Relaxed structures: In2Ga3P5

The amount of Cd in In2Ga3P5 was varied, by putting it in place of one Ga atom (site 2 of 2) in cells of 30 and 20 atoms. In each cell the atoms and the lattice relaxed.

Cd substituting for Ga (site 2 of 2) in In2Ga3P5 (C2), 11.1% Cd, relaxed in r2SCAN:
30
Lattice="-6.3526 0 -6.3308 6.3364 0 -6.3147 -6.3445 -8.4563 -0.0081" pbc="T T T"
P 0.64 -0.834 -10.855
In -7.7 -7.877 -10.18
P -3.184 -6.675 -9.488
P -3.184 -1.055 -9.488
In -5.091 -5.088 -8.86
In 1.27 -2.244 -8.827
P -7.135 -6.413 -8.212
P -0.732 -3.641 -8.082
Ga -2.517 -7.915 -7.57
Ga -2.605 -2.282 -7.532
P -4.462 -3.609 -6.874
P 2.044 -0.823 -6.874
Cd -6.353 -7.912 -6.331
Ga -0.008 -5.056 -6.323
Ga -6.353 -2.248 -6.331
P -1.939 -6.383 -5.829
P -8.243 -3.609 -5.788
P -2.061 -0.823 -5.771
Ga -10.188 -7.915 -5.091
Ga -3.783 -5.05 -5.094
Ga 2.589 -2.282 -5.113
P 0.715 -3.641 -4.563
P -5.57 -6.413 -4.45
In -7.614 -5.088 -3.802
In -1.286 -2.244 -3.819
P -3.176 -3.81 -3.165
In -5.005 -7.877 -2.482
P -0.656 -0.834 -1.79
Ga -2.569 -5.05 -1.237
P -4.413 -6.383 -0.501

Cd substituting for Ga (site 2 of 2) in In2Ga3P5 (C2), 11.1% Cd, relaxed in PBEsol:
30
Lattice="-6.3282 0 -6.3077 6.3118 0 -6.2914 -6.32 -8.4187 -0.0081" pbc="T T T"
P 0.636 -0.83 -10.813
In -7.671 -7.84 -10.142
P -3.172 -6.641 -9.453
P -3.172 -1.049 -9.453
In -5.072 -5.065 -8.828
In 1.266 -2.233 -8.795
P -7.102 -6.394 -8.175
P -0.727 -3.625 -8.055
Ga -2.509 -7.88 -7.543
Ga -2.593 -2.27 -7.503
P -4.445 -3.593 -6.85
P 2.025 -0.813 -6.849
Cd -6.328 -7.876 -6.308
Ga -0.008 -5.037 -6.3
Ga -6.328 -2.239 -6.308
P -1.933 -6.355 -5.808
P -8.211 -3.593 -5.765
P -2.041 -0.813 -5.751
Ga -10.148 -7.88 -5.072
Ga -3.771 -5.029 -5.076
Ga 2.576 -2.27 -5.096
P 0.71 -3.625 -4.544
P -5.554 -6.394 -4.441
In -7.584 -5.065 -3.787
In -1.282 -2.233 -3.804
P -3.164 -3.794 -3.154
In -4.985 -7.84 -2.473
P -0.653 -0.83 -1.786
Ga -2.557 -5.029 -1.232
P -4.395 -6.355 -0.5

Cd substituting for Ga (site 2 of 2) in In2Ga3P5 (C2), 11.1% Cd, relaxed in r2SCAN+rVV10:
30
Lattice="-6.3325 0 -6.3106 6.3156 0 -6.2938 -6.3241 -8.4273 -0.0084" pbc="T T T"
P 0.636 -0.83 -10.82
In -7.678 -7.849 -10.148
P -3.175 -6.653 -9.458
P -3.175 -1.054 -9.458
In -5.075 -5.072 -8.831
In 1.264 -2.234 -8.798
P -7.113 -6.393 -8.184
P -0.73 -3.629 -8.056
Ga -2.508 -7.887 -7.545
Ga -2.597 -2.275 -7.508
P -4.449 -3.596 -6.851
P 2.037 -0.819 -6.851
Cd -6.333 -7.886 -6.311
Ga -0.008 -5.04 -6.302
Ga -6.333 -2.24 -6.311
P -1.934 -6.359 -5.812
P -8.216 -3.596 -5.77
P -2.054 -0.819 -5.753
Ga -10.157 -7.887 -5.076
Ga -3.771 -5.032 -5.079
Ga 2.58 -2.275 -5.097
P 0.713 -3.629 -4.549
P -5.552 -6.393 -4.437
In -7.59 -5.072 -3.79
In -1.281 -2.234 -3.806
P -3.166 -3.798 -3.155
In -4.987 -7.849 -2.473
P -0.653 -0.83 -1.784
Ga -2.561 -5.032 -1.232
P -4.399 -6.359 -0.499

Cd substituting for Ga (site 2 of 2) in In2Ga3P5 (C2), 16.7% Cd, relaxed in r2SCAN:
20
Lattice="-6.3625 2.8307 -0.0083 0.0035 -2.8415 6.3112 6.3737 5.6677 6.3077" pbc="T T T"
P -5.675 1.98 1.788
In -1.315 0.555 2.504
P -3.183 4.644 3.126
In -5.059 0.547 3.815
In 1.306 3.426 3.778
P -0.71 2.079 4.419
Ga -2.536 3.402 5.053
P -4.297 1.996 5.752
P 1.914 4.885 5.785
Cd 0.001 0.537 6.293
Ga -0.001 6.241 6.311
P -1.921 4.903 6.83
P -2.019 -0.859 6.854
Ga -3.808 0.512 7.526
Ga 2.593 3.42 7.542
P 0.775 2.088 8.141
In -1.282 3.401 8.809
P 3.206 4.623 9.489
P -0.708 4.824 10.857
Ga 3.774 3.354 11.417

Cd substituting for Ga (site 2 of 2) in In2Ga3P5 (C2), 16.7% Cd, relaxed in PBEsol:
20
Lattice="-6.3352 2.8185 -0.0071 0.0023 -2.8294 6.2852 6.3445 5.6418 6.2798" pbc="T T T"
P -5.652 1.972 1.784
In -1.312 0.554 2.493
P -3.17 4.626 3.114
In -5.037 0.545 3.801
In 1.299 3.41 3.76
P -0.704 2.061 4.407
Ga -2.526 3.386 5.033
P -4.29 1.993 5.731
P 1.904 4.862 5.759
Cd 0 0.535 6.265
Ga -0.002 6.21 6.285
P -2.002 -0.847 6.825
P -1.914 4.879 6.803
Ga -3.795 0.511 7.495
Ga 2.579 3.402 7.509
P 0.763 2.069 8.099
In -1.278 3.385 8.774
P 3.189 4.603 9.449
P -0.706 4.802 10.811
Ga 3.757 3.339 11.37

Cd substituting for Ga (site 2 of 2) in In2Ga3P5 (C2), 16.7% Cd, relaxed in r2SCAN+rVV10:
20
Lattice="-6.3415 2.8209 -0.0082 0.003 -2.8327 6.2894 6.3527 5.6486 6.2848" pbc="T T T"
P -5.657 1.973 1.781
In -1.312 0.554 2.497
P -3.172 4.626 3.115
In -5.043 0.545 3.802
In 1.303 3.414 3.763
P -0.707 2.072 4.405
Ga -2.527 3.391 5.037
P -4.284 1.99 5.734
P 1.907 4.869 5.765
Cd 0 0.532 6.271
Ga 0 6.218 6.288
P -2.013 -0.856 6.83
P -1.915 4.887 6.805
Ga -3.798 0.51 7.5
Ga 2.585 3.409 7.513
P 0.772 2.08 8.109
In -1.279 3.388 8.777
P 3.195 4.605 9.456
P -0.707 4.807 10.819
Ga 3.761 3.341 11.376
